YScCu2Si2 (Imm2)

This crystal was built from YCuSi (P63/mmc) by replacing 50% of the Y by Sc in an ordered pattern.

Structure relaxed by r2SCAN in a DFT program. Relaxed separately: the hybrid HSE06, PBEsol and the machine-learned potential PET-OMat-S.

Computing times, on virtual CPUs of a shared AMD EPYC server
Method | k-points | One run
r2SCAN | 7×7×7 | 2.8 min on 1 CPU
PBEsol | 7×7×7 | 1.7 min on 1 CPU
r2SCAN+D3(BJ) | 7×7×7 | 1.7 min on 1 CPU
HSE06 | 7×7×7 | 1.7 min on 12 CPUs
PET-OMat-S | n/a | under 1 s on 1 CPU
One run is the wall time to compute the 12-atom cell from scratch, at fixed geometry with those k-points, plus any analysis of its bands, orbitals and charges, which differs between methods.

A machine-learned potential finds that this structure, once disturbed, distorts and gains at least 9 meV per atom. HSE06 tends to make a metal's bands too wide and its moments too large, so a GGA is often nearer to measurement. The density of states is a broadened average over interpolated bands, and can be 20% or more from the value at the Fermi level itself.

Property | r2SCAN | HSE06 | PBEsol | PET-OMat-S
Formation energy (eV/atom) | −0.683 | −0.688 | −0.676 | −0.634
Volume per atom (Å³) | 17.34 | 17.42 | 16.79 | 17.35
Density of states within 0.4 eV of E_F (states/eV per atom) | 0.40 | 0.27 | 0.45 | n/a

It has no band gap in r2SCAN. It has none in HSE06 either.

At 0 K, r2SCAN finds it unstable, with imaginary vibration at the zone centre (down to 58i cm⁻¹).

The crystal is orthorhombic, Imm2 (No. 44), with a = 4.072 Å, b = 14.510 Å, c = 7.044 Å. Its sites are Si 2b (1/2, 0, 0.174), 2a (0, 0, 0.661), 4d (0, 0.2490, 0.334); Cu 4d (0, 0.2480, 0.667), 2a (0, 0, 0.336), 2b (0, 1/2, 0.329); Sc 4d (0, 0.3757, 0.998); Y 4d (0, 0.1255, 0.001).